Orthorhombic Lu2ScNb from first principles

This crystal was modelled from Y2ScNb (Pmm2; itself made from HfZr by substitution) by replacing Y by Lu.

How was it computed?
We optimised the atoms and lattice with plane-wave LDA in VASP, keeping the symmetry. We then ran LAK (VASP) on the result. For comparison we relaxed it with the machine-learned potential PET-OMat-S.

Computing times, on virtual CPUs of a shared server
Method | k-points | One run
LDA (VASP) | 12×8×7 | 3.1 min on 1 CPU
LAK (VASP) | 12×8×7 | 12 min on 1 CPU
PET-OMat-S | n/a | under 1 s on 1 CPU
One run is the wall time to compute the 4-atom cell from scratch, at fixed geometry with those k-points, plus any analysis of its bands, orbitals and charges, which differs between methods.

A machine-learned potential finds that this structure, once disturbed, distorts and gains at least 29 meV per atom. The density of states is a broadened average over interpolated bands, and can be 20% or more from the value at the Fermi level itself. The Fermi velocity is from interpolated bands, which at times puts it 10 to 20% too low.

Where are the atoms?
The crystal is orthorhombic (Pmm2). Its primitive cell in JSON:
{"lattice_angstrom": [[3.1665, 0.0, 0.0], [0.0, 5.005, 0.0], [0.0, 0.0, 5.6437]], "species": ["Sc", "Lu", "Lu", "Nb"], "fractional": [[0.5, 0.0, 0.4835], [0.5, 0.5, 0.1632], [0.0, 0.5, 0.6811], [0.0, 0.0, 0.0055]]}

What is known of its stability?
At 0 K, PET-OMat-S finds it unstable, with imaginary vibration in a supercell of 64 atoms (down to 89i cm⁻¹). In LDA it is unstable against its elements.

What does the calculation predict?
Property | LDA | PET-OMat-S | LAK
Formation energy (eV/atom) | 0.170 | 0.177 | n/a
Volume per atom (Å³) | 22.36 | 24.51 | n/a
Bulk modulus (GPa) | n/a | 64 | n/a
Density of states at E_F (states/eV per atom) | 1.17 | n/a | 0.96
Mean Fermi velocity (10⁵ m/s) | 2.4 | n/a | 2.6

It has no band gap in LDA, and the states at the Fermi level are mainly Lu d, Nb d and Sc d. Local-orbital PBE in the program CP2K has no result, as it failed a test of convergence.